Relaxed structures: ZnSnAs2

In ZnSnAs2, every Zn atom was replaced by Cu or Hg. Each began in the structure of ZnSnAs2, and the atoms and the lattice relaxed within its symmetry.

ZnSnAs2 (I-42d), relaxed in PBE0 (our DFT code):
{"group": "I-42d", "cell": {"a": 5.879, "c": 11.778}, "sites": [["As", "8d", 0.2304, 0.75, 0.125], ["Sn", "4b", 0, 0, 0.5], ["Zn", "4a", 0, 0, 0]]}

CuSnAs2 (I-42d), relaxed in LDA (CP2K):
{"group": "I-42d", "cell": {"a": 5.671, "c": 11.425}, "sites": [["As", "8d", 0.2078, 0.75, 0.125], ["Cu", "4a", 0, 0, 0], ["Sn", "4b", 0, 0, 0.5]]}

HgSnAs2 (I-42d), relaxed in PBE0 (our DFT code):
{"group": "I-42d", "cell": {"a": 6.14, "c": 12.043}, "sites": [["As", "8d", 0.246, 0.75, 0.625], ["Hg", "4a", 0, 0, 0], ["Sn", "4b", 0, 0, 0.5]]}
